KLiMg2Bi2 (P4mm)

KLiMg2Bi2 was derived from KNaMg2Bi2 (P4mm) by replacing Na by Li.

Method
r2SCAN: meta-GGA DFT (VASP), gave the structure
G0W0@r2SCAN: many-body GW (VASP), at the r2SCAN geometry
PBEsol: plane-wave DFT (VASP), relaxed for itself
PET-OMat-S: machine-learned potential, relaxed for itself

Computing times, on virtual CPUs of a shared Intel Xeon server
Method | k-points | One run
r2SCAN (VASP) | 6×6×4 | 2.9 min on 1 CPU
PBEsol (VASP) | 6×6×4 | 65 s on 1 CPU
LAK (VASP) | 6×6×4 | 2.8 min on 1 CPU
r2SCANh (VASP) | 3×3×2 | 3.4 min on 1 CPU
HSE06 (VASP) | 3×3×2 | 2.4 min on 1 CPU
G0W0@r2SCAN (VASP) | 3×3×2 | 8.6 min on 16 CPUs
evGW0@r2SCAN (VASP) | 3×3×2 | 11 min on 16 CPUs
PET-OMat-S | n/a | under 1 s on 1 CPU
One run is the wall time to compute the 6-atom cell from scratch, at fixed geometry with those k-points, plus any analysis of its bands, orbitals and charges, which differs between methods.

The G0W0@r2SCAN gap is rough, as its basis and k-mesh aren't fully converged. Spin-orbit coupling is left out of the properties listed below, though the crystal holds Bi.

Structure
The crystal is tetragonal, P4mm (No. 99), with a = 4.683 Å, c = 8.655 Å. Its sites are Li 1b (1/2, 1/2, 0.376); Mg 2c (0, 1/2, 0.629); K 1a (0, 0, 0.001); Bi 1a (0, 0, 0.410), 1b (1/2, 1/2, 0.830).

Properties
Property | r2SCAN | G0W0@r2SCAN | PBEsol | PET-OMat-S
Band gap (eV) | 0.83 | 1.13 | 0.36 | n/a
Formation energy (eV/atom) | −0.521 | n/a | −0.413 | −0.376
Volume per atom (Å³) | 31.63 | n/a | 30.93 | 33.18
Bulk modulus (GPa) | n/a | n/a | 18 | 15
Harmonic-mean electron mass (m_e) | 0.116 | n/a | 0.069 | n/a
Shear modulus (GPa) | n/a | n/a | 8 | 7
Highest TO phonon at Γ (cm⁻¹) | n/a | n/a | 265 | 250

In r2SCAN the gap is indirect; the valence edge is mainly Bi p. The self-consistent evGW0@r2SCAN in the program VASP gives a band gap of 1.12 eV. M11-L in the program VASP has no result, as it failed a test of convergence.

Stability
At 0 K, PBEsol finds no imaginary vibration at the zone centre.